Relaxed structures: CrPt4PdP

One point defect at a time was put into CrPt4PdP: Pd-on-P antisite; Pd vacancy; P interstitial. The perfect cell has 28 atoms. Its lattice was held, and the atoms relaxed.

A neutral Pd-on-P antisite in CrPt4PdP (P4/mmm), 28-atom cell, spin-polarized, relaxed in PBEsol:
{"group": "I4/mmm", "cell": {"a": 7.784, "c": 13.582}, "sites": [["Cr", "8f", 0.25, 0.25, 0.25], ["P", "2a", 0, 0, 0], ["P", "4c", 0, 0.5, 0], ["Pd", "2b", 0, 0, 0.5], ["Pd", "4d", 0, 0.5, 0.25], ["Pd", "4e", 0, 0, 0.2499], ["Pt", "16n", 0, 0.2488, 0.1063], ["Pt", "16n", 0, 0.2574, 0.3851]]}

A neutral Pd-on-P antisite in CrPt4PdP (P4/mmm), 28-atom cell, spin-polarized, relaxed in r2SCAN:
{"group": "I4/mmm", "cell": {"a": 7.814, "c": 13.777}, "sites": [["Cr", "8f", 0.25, 0.25, 0.25], ["P", "2a", 0, 0, 0], ["P", "4c", 0, 0.5, 0], ["Pd", "2b", 0, 0, 0.5], ["Pd", "4d", 0, 0.5, 0.25], ["Pd", "4e", 0, 0, 0.2504], ["Pt", "16n", 0, 0.2485, 0.1049], ["Pt", "16n", 0, 0.2584, 0.3864]]}

A neutral Pd vacancy in CrPt4PdP (P4/mmm), 28-atom cell, spin-polarized, relaxed in PBEsol:
{"group": "I4/mmm", "cell": {"a": 7.784, "c": 13.582}, "sites": [["Cr", "8h", 0.2439, 0.2439, 0], ["P", "4d", 0, 0.5, 0.25], ["P", "4e", 0, 0, 0.2475], ["Pd", "2b", 0, 0, 0.5], ["Pd", "4c", 0, 0.5, 0], ["Pt", "16n", 0, 0.2475, 0.1407], ["Pt", "16n", 0, 0.2509, 0.3555]]}

A neutral Pd vacancy in CrPt4PdP (P4/mmm), 28-atom cell, spin-polarized, relaxed in r2SCAN:
{"group": "I4/mmm", "cell": {"a": 7.814, "c": 13.777}, "sites": [["Cr", "8h", 0.2424, 0.2424, 0], ["P", "4d", 0, 0.5, 0.25], ["P", "4e", 0, 0, 0.2477], ["Pd", "2b", 0, 0, 0.5], ["Pd", "4c", 0, 0.5, 0], ["Pt", "16n", 0, 0.2484, 0.1432], ["Pt", "16n", 0, 0.2509, 0.3554]]}

A neutral P interstitial in CrPt4PdP (P4/mmm), 28-atom cell, spin-polarized, relaxed in PBEsol:
{"group": "Imm2", "cell": {"a": 7.784, "b": 13.582, "c": 7.784}, "sites": [["Cr", "2a", 0, 0, 0.0027], ["Cr", "2a", 0, 0, 0.5146], ["Cr", "2b", 0, 0.5, 0.0381], ["Cr", "2b", 0, 0.5, 0.4786], ["P", "2b", 0, 0.5, 0.7582], ["P", "8e", 0.2452, 0.2549, 0.2587], ["Pd", "4c", 0.2163, 0, 0.2587], ["Pd", "4c", 0.2473, 0, 0.7586], ["Pt", "4d", 0, 0.1379, 0.7587], ["Pt", "4d", 0, 0.1525, 0.2586], ["Pt", "4d", 0, 0.3355, 0.7589], ["Pt", "4d", 0, 0.3571, 0.2585], ["Pt", "8e", 0.2495, 0.3555, 0.5088], ["Pt", "8e", 0.2498, 0.3554, 0.0086]]}
